Computed properties of Ta3NbN4 (P-6m2)

The starting structure is that of TaN (P-6m2), with 1/4 of the Ta replaced by Nb in one ordered arrangement.

Method
r2SCAN: meta-GGA DFT (our DFT code), gave the structure
PBEsol: plane-wave DFT (our DFT code), relaxed for itself
RPA@r2SCAN: random-phase approximation (VASP), at the r2SCAN geometry
PET-MAD-S 1.6: machine-learned potential, relaxed for itself

Computing times, on virtual CPUs of a shared AMD EPYC server
Method | k-points | One run
r2SCAN (our DFT code) | 14×14×3 | 56 s on 1 CPU
PBEsol (our DFT code) | 14×14×3 | 36 s on 1 CPU
SCAN (VASP) | 14×14×3 | not given
r2SCAN-L (VASP) | 14×14×3 | not given
HSE06 (our DFT code) | 11×11×3 | 45 s on 4 CPUs
RPA@r2SCAN (VASP) | n/a | not given
PET-MAD-S 1.6 | n/a | under 1 s on 1 CPU
PBEsol+DMFT (w2dynamics) | 20×20×4 | not given
One run is the wall time to compute the 8-atom cell from scratch, at fixed geometry with those k-points, plus any analysis of its bands, orbitals and charges, which differs between methods. The RPA's time for a cell covers about twenty starts of its program, on the primitive cell and several k-meshes, which count as one run. DMFT's k-points and times are for primitive cells, which can have fewer atoms, and one run covers its bands and all the iterations of its loop.

The RPA's numerical error is about 5 meV per atom in a crystal with a clear gap and 15 in one without, or at times three times that, so it doesn't resolve smaller differences. The density of states is a broadened average over interpolated bands, and can be 20% or more from the value at the Fermi level itself.

Structure
Hexagonal, P-6m2 (No. 187), with a = 2.940 Å, c = 11.532 Å
N 2i (2/3, 1/3, 0.3739), 2i (2/3, 1/3, 0.1249)
Nb 1b (0, 0, 1/2)
Ta 2g (0, 0, 0.2501), 1a (0, 0, 0)

Stability
At 0 K, PBEsol finds no imaginary vibration in a supercell of 400 atoms.

Properties
Property | r2SCAN | PBEsol | RPA@r2SCAN | PET-MAD-S 1.6
Formation energy (eV/atom) | −1.335 | −1.334 | −1.254 | −1.356
Volume per atom (Å³) | 10.79 | 10.64 | n/a | 10.77
Bulk modulus (GPa) | n/a | 357 | n/a | 271
Density of states at E_F (states/eV per atom) | 0.03 | 0.06 | n/a | n/a
Shear modulus (GPa) | n/a | 251 | n/a | 221
Debye temperature from elasticity (K) | n/a | 646 | n/a | 605
Highest phonon at Γ (cm⁻¹) | n/a | 625 | n/a | 730

It has no band gap in r2SCAN, and the states at the Fermi level are mainly Ta d and Nb d. It has none in HSE06 either. Dynamical mean-field theory (PBEsol+DMFT in w2dynamics; U = 3.1 eV and J = 0.48 eV on Nb d; a static U of 6 eV on N p) describes the paramagnet at 600 K. Such results depend on U and J, and some true Mott insulators stay metals. The paramagnet is a Fermi liquid. It has a mass enhancement of 1.0 and no large unscreened d moment.